Relaxed structures: MgSiP2

In MgSiP2, one P atom in 20 was replaced by S or Ge. All runs used one cell of 40 atoms, in which the atoms and the lattice relaxed.

S substituting for P in MgSiP2 (I-42d), 1 in 20, relaxed in r2SCAN:
40
Lattice="-0.0018 -0.0012 10.1551 -8.5822 2.8581 5.0787 -2.8631 -8.582 5.0791" pbc="T T T"
Si -2.868 0.007 2.537
P -1.429 -1.196 3.787
P -4.29 1.19 3.815
Mg -2.86 -2.861 5.1
Si -5.72 0.008 5.085
Si -0.086 -0.046 5.135
P -4.517 -7.152 6.368
P -4.545 -1.428 6.352
P -6.914 1.445 6.356
Mg -2.872 -5.714 7.649
Si -5.742 -2.859 7.609
Mg -8.586 -0.023 7.596
Mg -2.872 -0.004 7.612
P -10.012 -4.056 8.886
P -4.311 -4.046 8.889
P -7.162 -1.673 8.89
P -1.437 -1.668 8.88
Si -2.866 -2.86 10.143
Mg -0.012 0.002 10.14
Mg -5.74 -5.711 10.16
Si -8.598 -2.854 10.153
Mg -5.725 -0.014 10.153
P -4.06 -7.134 11.43
P -7.393 -4.261 11.441
P -1.671 -4.314 11.385
P -4.042 -1.427 11.42
P -7.392 1.434 11.421
P -9.78 -1.447 11.453
Si -8.5 -5.763 12.646
Si -2.848 -5.715 12.697
Mg -5.701 -2.84 12.709
Si -8.591 0.006 12.696
P -7.147 -6.905 13.992
S -10.015 -4.606 13.969
P -4.278 -4.527 13.958
P -7.153 -1.173 13.959
Si -5.693 -5.712 15.244
Mg -8.57 -2.861 15.201
P -6.923 -4.296 16.484
Mg -8.575 -5.725 17.781

S substituting for P in MgSiP2 (I-42d), 1 in 20, relaxed in PBEsol:
40
Lattice="0.0036 -0.0012 10.0112 -8.6042 2.8656 5.0022 -2.8695 -8.6073 5.0056" pbc="T T T"
Si -2.872 0.009 2.502
P -1.429 -1.207 3.727
P -4.293 1.197 3.768
Mg -2.864 -2.871 5.032
Si -5.734 0.013 5.013
Si -0.074 -0.051 5.055
P -4.521 -7.172 6.28
P -4.558 -1.433 6.258
P -6.937 1.451 6.263
Si -5.763 -2.867 7.496
Mg -8.612 -0.033 7.468
Mg -2.877 -0.001 7.49
Mg -2.881 -5.731 7.559
P -1.442 -1.67 8.747
P -10.035 -4.071 8.753
P -4.331 -4.052 8.765
P -7.186 -1.677 8.759
Mg -5.759 -5.72 10.028
Si -8.623 -2.863 10.008
Si -2.873 -2.866 9.995
Mg -5.735 -0.021 10.002
Mg -0.009 0.001 9.989
P -1.67 -4.334 11.204
P -4.06 -7.152 11.256
P -7.416 -4.263 11.292
P -9.807 -1.455 11.297
P -4.046 -1.43 11.259
P -7.399 1.436 11.255
Si -8.525 -5.782 12.471
Si -2.844 -5.735 12.51
Mg -5.707 -2.845 12.536
Si -8.609 0.009 12.508
P -7.156 -6.929 13.795
S -10.038 -4.635 13.767
P -4.278 -4.542 13.756
P -7.164 -1.166 13.757
Si -5.695 -5.73 15.026
Mg -8.582 -2.874 14.962
P -6.936 -4.31 16.242
Mg -8.585 -5.745 17.528

Ge substituting for P in MgSiP2 (I-42d), 1 in 20, spin-polarized, relaxed in r2SCAN:
40
Lattice="-0.0597 0.0013 10.235 -8.6127 2.8764 5.1691 -2.8914 -8.6284 5.1335" pbc="T T T"
Si -2.874 0.001 2.578
P -4.308 1.184 3.846
P -1.483 -1.212 3.856
Mg -2.907 -2.882 5.122
Si -5.729 -0.014 5.126
Si -0.085 -0.034 5.18
P -4.568 -1.451 6.424
P -6.919 1.406 6.403
P -4.548 -7.186 6.456
Mg -2.915 -5.604 7.666
Si -5.791 -2.86 7.694
Mg -8.628 0.036 7.734
Mg -2.908 -0.029 7.739
P -10.068 -4.072 9.017
P -4.365 -4.036 8.982
P -7.219 -1.679 8.981
P -1.465 -1.712 8.991
Mg -5.752 -5.77 10.231
Mg -11.492 -5.747 10.31
Si -8.625 -2.887 10.274
Si -2.931 -2.861 10.264
Mg -5.812 0.018 10.271
P -7.418 -4.344 11.499
P -9.807 -1.425 11.533
P -4.121 -1.42 11.524
P -4.161 -7.213 11.584
P -1.781 -4.293 11.572
P -7.482 1.424 11.598
Si -8.597 -5.794 12.781
Si -2.96 -5.765 12.824
Mg -5.784 -2.896 12.796
Si -8.651 -0.016 12.86
P -7.22 -6.975 14.131
Ge -10.09 -4.56 14.132
P -4.385 -4.575 14.109
P -7.198 -1.213 14.089
Si -5.811 -5.76 15.393
Mg -8.664 -2.735 15.444
P -7.03 -4.32 16.655
Mg -8.695 -5.746 17.969

Ge substituting for P in MgSiP2 (I-42d), 1 in 20, spin-polarized, relaxed in PBEsol:
40
Lattice="-0.0646 0.0034 10.1152 -8.6351 2.8831 5.1132 -2.9013 -8.6465 5.073" pbc="T T T"
Si -2.885 -0.003 2.546
P -1.489 -1.215 3.812
P -4.322 1.186 3.798
Mg -2.918 -2.888 5.059
Si -5.742 -0.014 5.068
Si -0.091 -0.023 5.116
P -6.935 1.41 6.331
P -4.566 -7.207 6.378
P -4.576 -1.453 6.351
Mg -2.93 -5.611 7.555
Si -5.805 -2.864 7.604
Mg -8.649 0.044 7.65
Mg -2.921 -0.031 7.666
P -10.097 -4.081 8.917
P -4.378 -4.045 8.876
P -7.239 -1.683 8.873
P -1.468 -1.72 8.892
Mg -5.765 -5.788 10.103
Si -2.942 -2.868 10.147
Mg -11.522 -5.76 10.194
Si -8.645 -2.894 10.154
Mg -5.839 0.024 10.154
P -7.436 -4.359 11.357
P -9.828 -1.425 11.393
P -4.14 -1.421 11.383
P -4.183 -7.231 11.458
P -1.796 -4.296 11.452
P -7.508 1.434 11.465
Si -8.626 -5.797 12.633
Mg -5.802 -2.906 12.642
Si -2.978 -5.778 12.679
Si -8.675 -0.015 12.715
P -4.405 -4.585 13.95
P -7.216 -1.219 13.925
P -7.252 -6.987 13.969
Ge -10.114 -4.552 13.977
Si -5.838 -5.771 15.215
Mg -8.69 -2.728 15.284
P -7.053 -4.328 16.466
Mg -8.727 -5.753 17.761
